Relaxed structures: Ge4SSe3

In Ge4SSe3, a fraction x of the Se atoms was replaced by Te. Every composition used one cell of 8 atoms with 3 of these sites, and the atoms and the lattice relaxed.

Ge4STe2Se (Pm), relaxed in rVV10:
{"group": "Pm", "cell": {"a": 4.609, "b": 4.056, "c": 11.539, "beta": 90.75}, "sites": [["Ge", "1a", 0.5776, 0, 0.6281], ["Ge", "1a", 0.9245, 0, 0.1422], ["Ge", "1b", 0.143, 0.5, 0.8756], ["Ge", "1b", 0.3402, 0.5, 0.3782], ["S", "1a", 0.0042, 0, 0.351], ["Se", "1a", 0.5119, 0, 0.8508], ["Te", "1b", 0.5034, 0.5, 0.1397], ["Te", "1b", 0.9952, 0.5, 0.6344]]}
